Crystal record: Sc4TiO4 (I4/m)

Sc4TiO4 was derived from Sc4TiN4 (I4/m) by replacing N by O.

How was it computed?
The geometry is from r2SCAN (our DFT code, 500 eV cutoff) under symmetry constraints. Values from PBEsol (our DFT code) follow a separate relaxation.

Computing times, on virtual CPUs of a shared AMD EPYC server
Method | k-points | One run
r2SCAN (our DFT code) | 9×9×9 | 71 s on 1 CPU
PBEsol (our DFT code) | 9×9×9 | 53 s on 1 CPU
OFR2 (VASP) | 9×9×9 | not given
MS2 (VASP) | 9×9×9 | not given
HSE06 (our DFT code) | 9×9×9 | 3.6 min on 8 CPUs
HISS (our DFT code) | 9×9×9 | 2.5 min on 8 CPUs
PBEsol+DMFT (w2dynamics) | 10×10×10 | not given
One run is the wall time to compute the 9-atom cell from scratch, at fixed geometry with those k-points, plus any analysis of its bands, orbitals and charges, which differs between methods. DMFT's k-points and times are for primitive cells, which can have fewer atoms, and one run covers its bands and all the iterations of its loop.

The resistivity is only the part that phonons cause in a perfect, ordered crystal, by the Boltzmann equation with harmonic phonons and no thermal expansion. In tests, half of 74 compounds measured 1.1 to 2 times r2SCAN's value, or 1.2 to 2.1 times PBEsol's, in part from their defects. A quarter measured more, carbides often several times as much, and a few about a third less than was computed. Oxides are less sure: in IrO₂, both functionals give only about a quarter of a clean crystal's value. With a mean free path under about 3 nm a real metal's resistivity begins to saturate. That is left out, and may be why PBEsol puts titanium's and vanadium's about 25% high. Vanadium's is 60% high in r2SCAN, which makes its coupling too strong. The mean over directions is the inverse of the mean conductivity, and is near a polycrystal's value.

Where are the atoms?
The crystal is tetragonal (I4/m). Its primitive cell in POSCAR format:
Sc4TiO4
1.0
-3.4516 3.4516 2.2478
3.4516 -3.4516 2.2478
3.4516 3.4516 -2.2478
O Sc Ti
4 4 1
Direct
0.0988 0.6987 0.7975
0.9012 0.3013 0.2025
0.3013 0.0988 0.4001
0.6987 0.9012 0.5999
0.2032 0.3992 0.6023
0.7968 0.6008 0.3977
0.6008 0.2032 0.804
0.3992 0.7968 0.196
0 0 0

What does the calculation predict?
Formation energy (eV/atom): r2SCAN gives −2.742, PBEsol gives −2.671
Volume per atom (Å³): r2SCAN gives 11.90, PBEsol gives 11.63
Resistivity from phonons at 300 K (mean over directions), in μΩ cm: r2SCAN gives 95.6, PBEsol gives 59.5
Bulk modulus (GPa): PBEsol gives 172

It has no band gap in r2SCAN, and the states at the Fermi level are mainly Sc d and Ti d. It has none in HSE06 or HISS either. Dynamical mean-field theory (PBEsol+DMFT in w2dynamics; U = 4.6 eV and J = 0.57 eV on Ti d; a static U of 8 eV on O p) describes the paramagnet at 600 K. Such results depend on U and J, and some true Mott insulators stay metals. The paramagnet is a Fermi liquid. It has a mass enhancement of 1.2 and no large unscreened d moment.

What is known of its stability?
At 0 K, r2SCAN finds no imaginary vibration in a supercell of 576 atoms.